Tetragonal HfZrRu2Sb2 from first principles

This crystal was modelled from HfRuSb (F-43m) by replacing 50% of the Hf by Zr in an ordered pattern.

Our DFT code relaxed the cell in r2SCAN, with our DFT code's soft PAW datasets, plane waves to 500 eV, Gaussian smearing of 0.1 eV. A copy was also relaxed with the hybrid HSE06 (our DFT code) and PBEsol (our DFT code).

Computing times, on virtual CPUs of a shared AMD EPYC server
Method | k-points | One run
r2SCAN (our DFT code) | 9×9×6 | 96 s on 1 CPU
r2SCAN (VASP) | 9×9×6 | not given
PBEsol (our DFT code) | 9×9×6 | 50 s on 1 CPU
LAK (VASP) | 9×9×6 | not given
HSE06 (our DFT code) | 7×7×5 | 90 s on 4 CPUs
HSEsol (our DFT code) | 7×7×5 | 86 s on 4 CPUs
PBEsol+DMFT (w2dynamics) | 8×8×6 | not given
One run is the wall time to compute the 6-atom cell from scratch, at fixed geometry with those k-points, plus any analysis of its bands, orbitals and charges, which differs between methods. DMFT's k-points and times are for primitive cells, which can have fewer atoms, and one run covers its bands and all the iterations of its loop.

HSE06 tends to make a metal's bands too wide and its moments too large, so a GGA is often nearer to measurement. The density of states is a broadened average over interpolated bands, and can be 20% or more from the value at the Fermi level itself. The k-mesh alone can make changes of about 3% in the density of states, so its trend here is hardly resolved.

The crystal is tetragonal (P-4m2). Its primitive cell in JSON:
{"lattice_angstrom": [[3.1486, 0.0, 3.1486], [3.1486, 0.0, -3.1486], [0.0, 6.3025, 0.0]], "species": ["Ru", "Ru", "Sb", "Sb", "Zr", "Hf"], "fractional": [[0.0, 0.5, 0.252], [0.5, 0.0, 0.748], [0.0, 0.0, 0.5], [0.5, 0.5, 0.0], [0.0, 0.0, 0.0], [0.5, 0.5, 0.5]]}

Property | Method and value
Formation energy (eV/atom) | r2SCAN gives −0.636, HSE06 gives −0.707, PBEsol gives −0.541
Volume per atom (Å³) | r2SCAN gives 20.83, HSE06 gives 20.58, PBEsol gives 20.43
Bulk modulus (GPa) | HSE06 gives 156, PBEsol gives 153
Density of states at E_F (states/eV per atom) | r2SCAN gives 1.25, HSE06 gives 1.01, PBEsol gives 1.31
Shear modulus (GPa) | HSE06 gives 44, PBEsol gives 50
Debye temperature from elasticity (K) | HSE06 gives 261, PBEsol gives 277

It has no band gap in r2SCAN. It has none in HSE06 or HSEsol either. The machine-learned potential MACE-MPA-0 disagrees on the shear modulus, giving 20 GPa. Dynamical mean-field theory (PBEsol+DMFT in w2dynamics; U = 4.7 eV and J = 0.62 eV on Ru d; a static U of 2 eV on Sb p) describes the paramagnet at 600 K. Such results depend on U and J, and some true Mott insulators stay metals. The paramagnet is a Fermi liquid. It has a mass enhancement of 1.1 and no large unscreened d moment.

At 0 K, r2SCAN finds no imaginary vibration at the zone centre.